Relaxed structures: CuCr4FeS8

The amount of P in CuCr4FeS8 was varied, by putting it in place of one S atom (next to 3 Cr and 1 Cu) in cells of 28 and 14 atoms. In each cell the atoms and the lattice relaxed.

CuCr4FeS8 (F-43m), spin-polarized, not the ground state, relaxed in PBEsol (VASP):
{"group": "F-43m", "cell": {"a": 9.715}, "sites": [["Cr", "16e", 0.1229, 0.1229, 0.3771], ["Cu", "4d", 0.25, 0.25, 0.75], ["Fe", "4a", 0, 0, 0], ["S", "16e", 0.1177, 0.1177, 0.6177], ["S", "16e", 0.1319, 0.1319, 0.1319]]}

P substituting for S (next to 3 Cr and 1 Cu) in CuCr4FeS8 (F-43m), 6.25% P, spin-polarized, not the ground state, relaxed in PBEsol (VASP):
28
Lattice="4.8723 -0.0333 4.8723 4.8354 0 -4.8354 -0.0334 9.7039 -0.0334" pbc="T T T"
Cr 3.715 3.723 -3.695
S 3.592 1.331 -3.565
S 3.548 3.587 -1.287
S 6.081 6.084 -1.331
Cr 3.648 1.194 -1.187
S 1.271 1.331 -1.243
Cr 6.007 8.475 -1.212
S 3.67 8.562 -1.165
S 5.987 1.112 -1.096
Cr 1.14 3.723 -1.12
Fe 4.865 4.808 0.029
Fe -0.02 9.692 -0.02
Cr 1.107 5.941 1.107
S 8.513 5.99 1.124
S 5.963 8.545 1.128
S 3.739 1.112 1.152
Cr 6.077 1.185 1.242
P 1.203 3.633 1.203
S 3.504 6.084 1.245
S 1.247 8.365 1.247
Cr 3.624 8.475 1.172
S 6.171 3.56 1.335
Cu 7.252 7.275 2.416
Cu 2.464 2.354 2.464
Cr 3.623 6.038 3.623
S 3.551 8.406 3.551
S 3.708 3.7 3.708
S 5.96 5.99 3.678

P substituting for S (next to 3 Cr and 1 Cu) in CuCr4FeS8 (F-43m), 12.5% P, spin-polarized, not the ground state, relaxed in PBEsol (VASP):
14
Lattice="0 4.8074 4.8074 4.8944 -0.087 4.8944 4.8074 4.8074 0" pbc="T T T"
Cu 2.447 2.36 2.447
Cr 3.602 6.012 3.602
S 3.697 3.676 3.697
S 5.939 5.918 3.697
Cr 6 3.615 3.753
Fe 4.854 9.568 4.854
S 3.697 5.918 5.939
Cr 3.753 3.615 6
Cr 6 5.862 6
P 6.076 3.539 6.076
S 8.406 6.016 6.12
S 6.148 8.274 6.148
S 6.12 6.016 8.406
S 8.406 8.302 8.406
